Relaxed structures: AuS

The crystal structure of AuS was changed from wurtzite to zinc blende or rocksalt. The composition was held, and the atoms and the lattice relaxed within each structure's symmetry.

AuS (P63mc), relaxed in PBEsol (VASP) (doubtful):
{"group": "P6_3mc", "cell": {"a": 3.812, "c": 6.765}, "sites": [["Au", "2b", "1/3", "2/3", 0.0144], ["S", "2b", "1/3", "2/3", 0.3606]]}

AuS (F-43m), unstable to distortion according to a learned potential, relaxed in PBEsol (VASP):
{"group": "F-43m", "cell": {"a": 5.563}, "sites": [["Au", "4a", 0, 0, 0], ["S", "4d", 0.25, 0.25, 0.75]]}

AuS (Fm-3m), unstable to distortion according to a learned potential, relaxed in PBEsol (VASP):
{"group": "Fm-3m", "cell": {"a": 5.175}, "sites": [["Au", "4a", 0, 0, 0], ["S", "4b", 0, 0, 0.5]]}
